Relaxed structures: Li2TaNbO6

One point defect at a time was put into Li2TaNbO6: Ta-on-Nb antisite; Nb-on-Ta antisite. The perfect cell has 40 atoms. Its lattice was held, and the atoms relaxed.

A neutral Ta-on-Nb antisite in Li2TaNbO6 (R3), 40-atom cell, relaxed in PBE (VASP):
{"group": "R3", "cell": {"a": 10.377, "c": 13.961}, "sites": [["Li", "3a", 0, 0, 0.2204], ["Li", "3a", 0, 0, 0.7213], ["Li", "9b", 0.1666, 0.8328, 0.5513], ["Li", "9b", 0.1668, 0.3338, 0.0553], ["Nb", "9b", 0.0001, 0.5001, 0.0011], ["O", "9b", 0.0239, 0.1715, 0.4353], ["O", "9b", 0.0241, 0.3536, 0.9349], ["O", "9b", 0.0241, 0.6719, 0.4355], ["O", "9b", 0.0255, 0.8535, 0.9352], ["O", "9b", 0.147, 0.671, 0.9352], ["O", "9b", 0.1477, 0.476, 0.4352], ["O", "9b", 0.1621, 0.02, 0.1019], ["O", "9b", 0.1623, 0.1424, 0.6019], ["Ta", "3a", 0, 0, 0.005], ["Ta", "3a", 0, 0, 0.502], ["Ta", "9b", 0.0023, 0.5019, 0.5029]]}

A neutral Nb-on-Ta antisite in Li2TaNbO6 (R3), 40-atom cell, relaxed in PBE (VASP):
{"group": "R3", "cell": {"a": 10.377, "c": 13.961}, "sites": [["Li", "3a", 0, 0, 0.2183], ["Li", "3a", 0, 0, 0.7201], ["Li", "9b", 0.0002, 0.4999, 0.2176], ["Li", "9b", 0.0006, 0.5008, 0.7215], ["Nb", "3a", 0, 0, 0.0017], ["Nb", "3a", 0, 0, 0.4986], ["Nb", "9b", 0.1671, 0.8313, 0.3342], ["O", "9b", 0.0225, 0.1705, 0.4358], ["O", "9b", 0.0243, 0.3536, 0.9354], ["O", "9b", 0.0245, 0.6722, 0.4361], ["O", "9b", 0.0246, 0.8535, 0.9357], ["O", "9b", 0.1465, 0.6711, 0.9358], ["O", "9b", 0.1472, 0.4755, 0.4358], ["O", "9b", 0.1617, 0.0192, 0.1024], ["O", "9b", 0.162, 0.1431, 0.6026], ["Ta", "9b", 0.1668, 0.8332, 0.836]]}
